Relaxed structures: Cd2OSe

Hydrostatic pressure was applied to Cd2OSe. The atoms and the lattice relaxed at each pressure.

Cd2OSe (I-42d), relaxed in HSE06 (VASP):
{"group": "I-42d", "cell": {"a": 5.643, "c": 10.953}, "sites": [["Cd", "8d", 0.1843, 0.75, 0.125], ["O", "4a", 0, 0, 0], ["Se", "4b", 0, 0, 0.5]]}

Cd2OSe (I-42d), relaxed in N12 (VASP):
{"group": "I-42d", "cell": {"a": 5.608, "c": 10.921}, "sites": [["Cd", "8d", 0.1854, 0.75, 0.125], ["O", "4a", 0, 0, 0], ["Se", "4b", 0, 0, 0.5]]}

Cd2OSe (I-42d), at 2 GPa, relaxed in HSE06 (VASP):
{"group": "I-42d", "cell": {"a": 5.6, "c": 10.843}, "sites": [["Cd", "8d", 0.1842, 0.75, 0.125], ["O", "4a", 0, 0, 0], ["Se", "4b", 0, 0, 0.5]]}

Cd2OSe (I-42d), at 2 GPa, relaxed in PBEsol (VASP):
{"group": "I-42d", "cell": {"a": 5.549, "c": 10.824}, "sites": [["Cd", "8d", 0.184, 0.75, 0.125], ["O", "4a", 0, 0, 0], ["Se", "4b", 0, 0, 0.5]]}

Cd2OSe (I-42d), at 2 GPa, relaxed in r2SCAN (VASP):
{"group": "I-42d", "cell": {"a": 5.576, "c": 10.918}, "sites": [["Cd", "8d", 0.1827, 0.75, 0.125], ["O", "4a", 0, 0, 0], ["Se", "4b", 0, 0, 0.5]]}

Cd2OSe (I-42d), at 2 GPa, relaxed in N12 (VASP):
{"group": "I-42d", "cell": {"a": 5.561, "c": 10.815}, "sites": [["Cd", "8d", 0.1853, 0.75, 0.125], ["O", "4a", 0, 0, 0], ["Se", "4b", 0, 0, 0.5]]}

Cd2OSe (I-42d), at 4 GPa, relaxed in HSE06 (VASP):
{"group": "I-42d", "cell": {"a": 5.563, "c": 10.734}, "sites": [["Cd", "8d", 0.1841, 0.75, 0.125], ["O", "4a", 0, 0, 0], ["Se", "4b", 0, 0, 0.5]]}

Cd2OSe (I-42d), at 4 GPa, relaxed in PBEsol (VASP):
{"group": "I-42d", "cell": {"a": 5.51, "c": 10.732}, "sites": [["Cd", "8d", 0.184, 0.75, 0.125], ["O", "4a", 0, 0, 0], ["Se", "4b", 0, 0, 0.5]]}

Cd2OSe (I-42d), at 4 GPa, relaxed in r2SCAN (VASP):
{"group": "I-42d", "cell": {"a": 5.533, "c": 10.842}, "sites": [["Cd", "8d", 0.1826, 0.75, 0.125], ["O", "4a", 0, 0, 0], ["Se", "4b", 0, 0, 0.5]]}

Cd2OSe (I-42d), at 4 GPa, relaxed in N12 (VASP):
{"group": "I-42d", "cell": {"a": 5.522, "c": 10.712}, "sites": [["Cd", "8d", 0.1853, 0.75, 0.125], ["O", "4a", 0, 0, 0], ["Se", "4b", 0, 0, 0.5]]}

Cd2OSe (I-42d), at 8 GPa, relaxed in HSE06 (VASP) (doubtful: two programs disagree under PBEsol):
{"group": "I-42d", "cell": {"a": 5.523, "c": 10.458}, "sites": [["Cd", "8d", 0.1845, 0.75, 0.125], ["O", "4a", 0, 0, 0], ["Se", "4b", 0, 0, 0.5]]}

Cd2OSe (I-42d), at 8 GPa, relaxed in PBEsol (VASP) (doubtful: two programs disagree under PBEsol):
{"group": "I-42d", "cell": {"a": 5.452, "c": 10.538}, "sites": [["Cd", "8d", 0.1841, 0.75, 0.125], ["O", "4a", 0, 0, 0], ["Se", "4b", 0, 0, 0.5]]}

Cd2OSe (I-42d), at 8 GPa, relaxed in r2SCAN (VASP) (doubtful: two programs disagree under PBEsol):
{"group": "I-42d", "cell": {"a": 5.451, "c": 10.734}, "sites": [["Cd", "8d", 0.1823, 0.75, 0.125], ["O", "4a", 0, 0, 0], ["Se", "4b", 0, 0, 0.5]]}

Cd2OSe (I-42d), at 8 GPa, relaxed in N12 (VASP):
{"group": "I-42d", "cell": {"a": 5.467, "c": 10.49}, "sites": [["Cd", "8d", 0.1855, 0.75, 0.125], ["O", "4a", 0, 0, 0], ["Se", "4b", 0, 0, 0.5]]}
